Relaxed structures: GeSi7

In GeSi7, every Ge atom was replaced by C or Sn. Each began in the structure of GeSi7, and the atoms and the lattice relaxed within its symmetry.

GeSi7 (P-4m2), relaxed in LAK (VASP):
{"group": "P-4m2", "cell": {"a": 3.888, "c": 11.002}, "sites": [["Ge", "1d", 0, 0, 0.5], ["Si", "1a", 0, 0, 0], ["Si", "2f", 0.5, 0.5, 0.2473], ["Si", "2g", 0, 0.5, 0.1236], ["Si", "2g", 0, 0.5, 0.6299]]}

SnSi7 (P-4m2), relaxed in LAK (VASP):
{"group": "P-4m2", "cell": {"a": 3.961, "c": 11.295}, "sites": [["Si", "1a", 0, 0, 0], ["Si", "2f", 0.5, 0.5, 0.238], ["Si", "2g", 0, 0.5, 0.1189], ["Si", "2g", 0, 0.5, 0.6451], ["Sn", "1d", 0, 0, 0.5]]}

SnSi7 (P-4m2), held on the lattice of GeSi7, relaxed in LAK (VASP):
{"group": "P-4m2", "cell": {"a": 3.889, "c": 10.997}, "sites": [["Si", "1a", 0, 0, 0], ["Si", "2f", 0.5, 0.5, 0.2377], ["Si", "2g", 0, 0.5, 0.1187], ["Si", "2g", 0, 0.5, 0.6457], ["Sn", "1d", 0, 0, 0.5]]}
